Trigonal Ti3Ru4Ni2Al3 from first principles

Ti3Ru4Ni2Al3 was modelled from Ti3Ru4Ni2Al3 (P-3m1; itself made from TiRu2Al by substitution) by rearranging the Ni and Ru atoms into a pattern of space group P3m1.

How was it computed?
Structure relaxed by r2SCAN in the program VASP. Also run on that structure: the hybrid HSE06 (VASP). Relaxed separately: PBEsol (VASP).

Computing times, on virtual CPUs of a shared Intel Xeon server
Method | k-points | One run
r2SCAN (VASP) | 8×8×3 | not given
r2SCAN (GPAW) | 8×8×3 | 13 min on 8 CPUs
PBEsol (VASP) | 8×8×3 | not given
OFR2 (VASP) | 8×8×3 | not given
LAK (VASP) | 8×8×3 | not given
HSE06 (VASP) | 8×8×4 | not given
One run is the wall time to compute the 12-atom cell from scratch, at fixed geometry with those k-points, plus any analysis of its bands, orbitals and charges, which differs between methods. HSE06 (VASP) takes its exact exchange from every second k-point along each axis.

The properties listed below are for a state with no moment on Ni. HSE06 tends to make a metal's bands too wide and its moments too large, so a GGA is often nearer to measurement. The density of states is a broadened average over interpolated bands, and can be 20% or more from the value at the Fermi level itself.

Where are the atoms?
data_Ti3Ru4Ni2Al3
_symmetry_space_group_name_H-M 'P3m1'
_symmetry_Int_Tables_number 156
_cell_length_a 4.238
_cell_length_b 4.238
_cell_length_c 10.368
_cell_angle_alpha 90
_cell_angle_beta 90
_cell_angle_gamma 120
loop_
_atom_site_label
_atom_site_fract_x
_atom_site_fract_y
_atom_site_fract_z
Al1 0.6667 0.3333 0.8333
Al2 0.3333 0.6667 0.1644
Al3 0 0 0.4979
Ti1 0 0 0.9987
Ti2 0.6667 0.3333 0.3325
Ti3 0.3333 0.6667 0.6655
Ni1 0 0 0.2468
Ru1 0 0 0.7546
Ru2 0.6667 0.3333 0.0813
Ni2 0.3333 0.6667 0.9172
Ru3 0.3333 0.6667 0.4095
Ru4 0.6667 0.3333 0.5822

What is known of its stability?
At 0 K, the machine-learned potential PET-OMat-S finds no imaginary vibration in a supercell of 48 atoms. In r2SCAN another ordering, of space group P-3m1, lies 13 meV/atom lower.

What does the calculation predict?
Formation energy (eV/atom): r2SCAN gives −0.808, PBEsol gives −0.727
Volume per atom (Å³): r2SCAN gives 13.44, PBEsol gives 13.24
Density of states within 0.4 eV of E_F (states/eV per atom): r2SCAN gives 0.50, HSE06 gives 0.39, PBEsol gives 0.52

It has no band gap in r2SCAN, and the states at the Fermi level are mainly Ni d, Ru d and Ti d. It has none in HSE06 either.